InBN2 (P-3m1)

This crystal was built from AlBN2 (P-3m1; itself made from BN by substitution) by replacing Al by In.

We optimised the atoms and lattice with plane-wave rev-vdW-DF2 in Quantum ESPRESSO, keeping the symmetry.

Computing times, on virtual CPUs of a shared server
Method | k-points | One run
rev-vdW-DF2 (Quantum ESPRESSO) | 13×13×3 | 2.5 min on 8 CPUs
r2SCAN+rVV10 (VASP) | 13×13×3 | not given
One run is the wall time to compute the 8-atom cell from scratch, at fixed geometry with those k-points, plus any analysis of its bands, orbitals and charges, which differs between methods.

An atom moved by 1.9 Å as the cell relaxed, so its bonds may not be those that it was built with. The cell's proportions changed by 43% as it relaxed. A machine-learned potential finds that this structure, once disturbed, distorts and gains at least 662 meV per atom. The density of states is a broadened average over interpolated bands, and can be 20% or more from the value at the Fermi level itself.

Method | Formation energy (eV/atom) | Volume per atom (Å³) | Density of states at E_F (states/eV per atom)
rev-vdW-DF2 | 0.239 | 13.58 | 0.18

It has no band gap in rev-vdW-DF2, and the states at the Fermi level are mainly In p and N p. Local-orbital LDA in the program SIESTA disagrees on the formation energy, giving −0.142 eV/atom.

In rev-vdW-DF2 it is unstable against its elements.

The crystal is trigonal (P-3m1). Its primitive cell in fractional coordinates:
a, b, c = 2.632, 2.632, 18.098 Å; α, β, γ = 90°, 90°, 120°
B 0 0 0.0912
B 0 0 0.9088
N 0.6667 0.3333 0.091
N 0.3333 0.6667 0.4797
N 0.6667 0.3333 0.5203
N 0.3333 0.6667 0.909
In 0 0 0.3021
In 0 0 0.6979